Crystal record: Mg3Zn8Al (R3m)

The starting structure is a calculated one from the Alexandria database (agm003586553).

How was it computed?
r2SCAN: meta-GGA DFT (our DFT code), gave the structure
PBEsol: plane-wave DFT (our DFT code), relaxed for itself
PET-OMat-S: machine-learned potential, relaxed for itself

Computing times, on virtual CPUs of a shared AMD EPYC server
Method | k-points | One run
r2SCAN (our DFT code) | 7×7×7 | 1.9 min on 1 CPU
PBEsol (our DFT code) | 7×7×7 | 66 s on 1 CPU
MS-B86bl (VASP) | 7×7×7 | not given
r2SCAN+D4 (our DFT code) | 7×7×7 | 73 s on 1 CPU
HSE03 (our DFT code) | 7×7×7 | 84 s on 12 CPUs
HSE06 (our DFT code) | 7×7×7 | 2.4 min on 12 CPUs
PET-OMat-S | n/a | under 1 s on 1 CPU
One run is the wall time to compute the 12-atom cell from scratch, at fixed geometry with those k-points, plus any analysis of its bands, orbitals and charges, which differs between methods.

The density of states is a broadened average over interpolated bands, and can be 20% or more from the value at the Fermi level itself.

What does the calculation predict?
Property | r2SCAN | PBEsol | PET-OMat-S
Formation energy (eV/atom) | −0.075 | −0.070 | −0.071
Bulk modulus (GPa) | n/a | 74 | 64
Density of states within 0.4 eV of E_F (states/eV per atom) | 0.28 | 0.30 | n/a

What is known of its stability?
At 0 K, PBEsol finds no imaginary vibration at the zone centre.

Where are the atoms?
The crystal is trigonal (R3m). Its primitive cell in fractional coordinates:
a, b, c = 5.132, 5.132, 8.842 Å; α, β, γ = 106.87°, 106.87°, 60°
Mg 0.9994 0.9994 0.9981
Mg 0.8742 0.8742 0.6227
Mg 0.4974 0.4974 0.4922
Al 0.3728 0.3728 0.1185
Zn 0.6862 0.6862 0.0585
Zn 0.1861 0.1861 0.5583
Zn 0.4369 0.9367 0.8105
Zn 0.9367 0.4369 0.8105
Zn 0.4369 0.4369 0.8105
Zn 0.9359 0.4349 0.3068
Zn 0.4349 0.9359 0.3068
Zn 0.9359 0.9359 0.3068